Relaxed structures: Ti2PtCuAl2

Films of Ti2PtCuAl2 with (11-20) faces were cut to different thicknesses. Each has the bulk's composition, and bare surfaces. The in-plane lattice was held at the bulk's, and all atoms relaxed.

The (11-20) surface of Ti2PtCuAl2 (P-6m2), 4.3 Å film, relaxed in r2SCAN:
12
Lattice="5.4825 0 0 0 7.5271 0 0 0 15.1696" pbc="T T F"
Al 0 6.184 6.202
Al 2.741 1.336 6.308
Pt 0 1.374 6.484
Cu 2.741 6.179 6.455
Ti 1.354 3.754 6.839
Ti 4.128 3.754 6.839
Ti 1.354 7.518 8.331
Ti 4.128 7.518 8.331
Cu 2.741 2.415 8.714
Pt 0 5.138 8.686
Al 2.741 5.099 8.861
Al 0 2.42 8.967

The (11-20) surface of Ti2PtCuAl2 (P-6m2), 4.3 Å film, relaxed in PBEsol:
12
Lattice="5.4124 0 0 0 7.5152 0 0 0 15.1696" pbc="T T F"
Al 0 6.209 6.213
Al 2.706 1.303 6.316
Pt 0 1.368 6.508
Cu 2.706 6.169 6.489
Ti 1.332 3.749 6.784
Ti 4.08 3.749 6.784
Ti 1.332 7.506 8.386
Ti 4.08 7.506 8.386
Cu 2.706 2.411 8.68
Pt 0 5.126 8.662
Al 2.706 5.061 8.854
Al 0 2.451 8.957

The (11-20) surface of Ti2PtCuAl2 (P-6m2), 6.5 Å film, relaxed in r2SCAN:
18
Lattice="5.4825 0 0 0 7.5271 0 0 0 17.3392" pbc="T T F"
Al 0 6.298 6.277
Al 2.741 1.254 6.45
Ti 1.356 3.786 6.533
Ti 4.127 3.786 6.533
Pt 0 1.31 6.592
Cu 2.741 6.223 6.56
Al 0 2.535 8.67
Cu 2.741 2.466 8.67
Al 2.741 4.953 8.67
Pt 0 5.075 8.67
Ti 1.375 7.464 8.67
Ti 4.108 7.464 8.67
Pt 0 1.31 10.747
Ti 1.356 3.786 10.806
Ti 4.127 3.786 10.806
Cu 2.741 6.223 10.779
Al 2.741 1.254 10.89
Al 0 6.298 11.062

The (11-20) surface of Ti2PtCuAl2 (P-6m2), 6.5 Å film, relaxed in PBEsol:
18
Lattice="5.4124 0 0 0 7.5152 0 0 0 17.3392" pbc="T T F"
Al 0 6.289 6.275
Al 2.706 1.243 6.442
Ti 1.336 3.777 6.549
Ti 4.077 3.777 6.549
Pt 0 1.31 6.58
Cu 2.706 6.208 6.562
Al 0 2.525 8.67
Cu 2.706 2.465 8.67
Al 2.706 4.958 8.67
Pt 0 5.067 8.67
Ti 1.353 7.464 8.67
Ti 4.059 7.464 8.67
Pt 0 1.31 10.759
Ti 1.336 3.777 10.79
Ti 4.077 3.777 10.79
Cu 2.706 6.208 10.777
Al 2.706 1.243 10.897
Al 0 6.289 11.064

The (11-20) surface of Ti2PtCuAl2 (P-6m2), 8.7 Å film, relaxed in r2SCAN:
24
Lattice="5.4825 0 0 0 7.5271 0 0 0 19.5087" pbc="T T F"
Al 0 6.278 6.251
Al 2.741 1.291 6.42
Cu 2.741 6.21 6.546
Pt 0 1.336 6.564
Ti 1.353 3.795 6.577
Ti 4.129 3.795 6.577
Ti 1.38 7.49 8.555
Ti 4.103 7.49 8.555
Al 0 2.519 8.713
Cu 2.741 2.493 8.702
Pt 0 5.027 8.671
Al 2.741 4.967 8.744
Al 2.741 1.203 10.765
Pt 0 1.263 10.837
Al 0 6.283 10.795
Cu 2.741 6.256 10.806
Ti 1.38 3.726 10.954
Ti 4.103 3.726 10.954
Ti 1.353 0.032 12.931
Ti 4.129 0.032 12.931
Pt 0 5.099 12.945
Cu 2.741 2.446 12.962
Al 2.741 5.055 13.089
Al 0 2.514 13.258

The (11-20) surface of Ti2PtCuAl2 (P-6m2), 8.7 Å film, relaxed in PBEsol:
24
Lattice="5.4124 0 0 0 7.5152 0 0 0 19.5087" pbc="T T F"
Al 0 6.271 6.25
Al 2.706 1.276 6.415
Pt 0 1.332 6.562
Ti 1.333 3.779 6.583
Ti 4.08 3.779 6.583
Cu 2.706 6.194 6.557
Ti 1.359 7.489 8.569
Ti 4.053 7.489 8.569
Al 0 2.516 8.716
Cu 2.706 2.492 8.7
Pt 0 5.024 8.663
Al 2.706 4.966 8.739
Al 2.706 1.208 10.769
Pt 0 1.267 10.846
Cu 2.706 6.25 10.809
Al 0 6.274 10.793
Ti 1.359 3.731 10.94
Ti 4.053 3.731 10.94
Ti 1.333 0.021 12.926
Ti 4.08 0.021 12.926
Pt 0 5.089 12.947
Cu 2.706 2.436 12.952
Al 2.706 5.034 13.094
Al 0 2.514 13.259
